Computed properties of Ru3Pd3Al5Ge (Cmm2)

Ru3Pd3Al5Ge was built from RuPdGa2 (P4/mmm) by replacing 83.3% of the Ga by Al in an ordered pattern, then replacing Ga by Ge.

Method
Structure relaxed by r2SCAN in the program VASP. Also run on that structure: AM05 (VASP). Relaxed separately: PBEsol (GPAW) and the machine-learned potential PET-OMAD-S.

Computing times, on virtual CPUs of a shared Intel Xeon server
Method | k-points | One run
r2SCAN (VASP) | 8×6×8 | not given
PBEsol (GPAW) | 8×6×8 | 3 min on 8 CPUs
AM05 (VASP) | 8×6×8 | not given
LAK (VASP) | 8×6×8 | not given
MS-PBEl (VASP) | 8×6×8 | not given
PET-OMAD-S | n/a | under 1 s on 1 CPU
One run is the wall time to compute the 12-atom cell from scratch, at fixed geometry with those k-points, plus any analysis of its bands, orbitals and charges, which differs between methods.

The density of states is a broadened average over interpolated bands, and can be 20% or more from the value at the Fermi level itself.

Structure
data_Ru3Pd3Al5Ge
_symmetry_space_group_name_H-M 'Cmm2'
_symmetry_Int_Tables_number 35
_cell_length_a 4.307
_cell_length_b 12.917
_cell_length_c 5.918
_cell_angle_alpha 90
_cell_angle_beta 90
_cell_angle_gamma 90
loop_
_atom_site_label
_atom_site_fract_x
_atom_site_fract_y
_atom_site_fract_z
Al1 0 0.3331 0.2356
Al2 0 0 0.2411
Al3 0 0.3296 0.7638
Ge1 0 0 0.7697
Ru1 0 0.1648 0.9993
Ru2 0 0.5 0.9933
Pd1 0 0.1668 0.4999
Pd2 0 0.5 0.4988

Properties
Formation energy (eV/atom): r2SCAN gives −0.790, PBEsol gives −0.743, PET-OMAD-S gives −0.769
Volume per atom (Å³): r2SCAN gives 13.72, PBEsol gives 13.65, PET-OMAD-S gives 13.56
Bulk modulus (GPa): PET-OMAD-S gives 180
Density of states within 0.4 eV of E_F (states/eV per atom): r2SCAN gives 0.22, PBEsol gives 0.26, AM05 gives 0.26

It has no band gap in r2SCAN, and the states at the Fermi level are mainly Pd d and Ru d.

Stability
At 0 K, PET-OMAD-S finds no imaginary vibration in a supercell of 24 atoms.